Relaxed structures: CdSe

Hydrostatic pressure was applied to CdSe. The atoms and the lattice relaxed at each pressure.

CdSe (F-43m), at 6 GPa, relaxed in PBEsol (Quantum ESPRESSO):
{"group": "F-43m", "cell": {"a": 5.905}, "sites": [["Cd", "4a", 0, 0, 0], ["Se", "4d", 0.25, 0.25, 0.75]]}

CdSe (F-43m), at 8 GPa, relaxed in PBEsol (Quantum ESPRESSO):
{"group": "F-43m", "cell": {"a": 5.857}, "sites": [["Cd", "4a", 0, 0, 0], ["Se", "4d", 0.25, 0.25, 0.75]]}
